Computed properties of W2MoCrN4 (Cm)

The starting structure is that of WN (P-6m2), with 1/4 of the W replaced by Mo and 1/4 of the W replaced by Cr in one ordered arrangement.

How was it computed?
We optimised the atoms and lattice with plane-wave PBEsol, keeping the symmetry. We then ran the hybrid HSE06 and r2SCAN on the result. For comparison we relaxed it with the machine-learned potential SevenNet-l3i5.

Computing times, on virtual CPUs of a shared Intel Xeon (Granite Rapids) server
Method | k-points | One run
PBEsol | 13×13×5 | 68 s on 16 CPUs
r2SCAN | 13×13×5 | 1.9 min on 6 CPUs
HSE06 | 7×7×3 | 6.4 min on 6 CPUs
SevenNet-l3i5 | n/a | 1 s on 1 CPU
One run is the wall time to compute the 8-atom cell from scratch, at fixed geometry with those k-points, plus any analysis of its bands, orbitals and charges, which differs between methods.

The density of states is a broadened average over interpolated bands, and can be 20% or more from the value at the Fermi level itself. Bulk W2MoCrN4 was computed with parallel spins. At its relaxed geometry under PBEsol, the lower of two antiparallel starts ends within 15 meV per magnetic atom, so the true order is left open.

What does the calculation predict?
Formation energy (eV/atom): PBEsol gives −0.474, SevenNet-l3i5 gives −0.294
Spin moment per atom (μB): PBEsol gives 0.16, HSE06 gives 0.36, r2SCAN gives 0.31
Volume per atom (Å³): PBEsol gives 9.57, SevenNet-l3i5 gives 9.84
Bulk modulus (GPa): SevenNet-l3i5 gives 321
Density of states at E_F (states/eV per atom): PBEsol gives 0.60, r2SCAN gives 0.44

It has no band gap in PBEsol, and the states at the Fermi level are mainly Cr d and W d.

What is known of its stability?
At 0 K, SevenNet-l3i5 finds no imaginary vibration in a supercell of 32 atoms.

Where are the atoms?
Monoclinic, Cm (No. 8), with a = 7.399 Å, b = 2.828 Å, c = 7.388 Å, β = 97.8°
N 2a (0.582, 0, 0.078), 2a (0.334, 0, 0.328), 2a (0.082, 0, 0.594), 2a (0.839, 0, 0.834)
Cr 2a (0.121, 0, 0.874)
Mo 2a (0.624, 0, 0.374)
W 2a (0.876, 0, 0.118), 2a (0.376, 0, 0.634)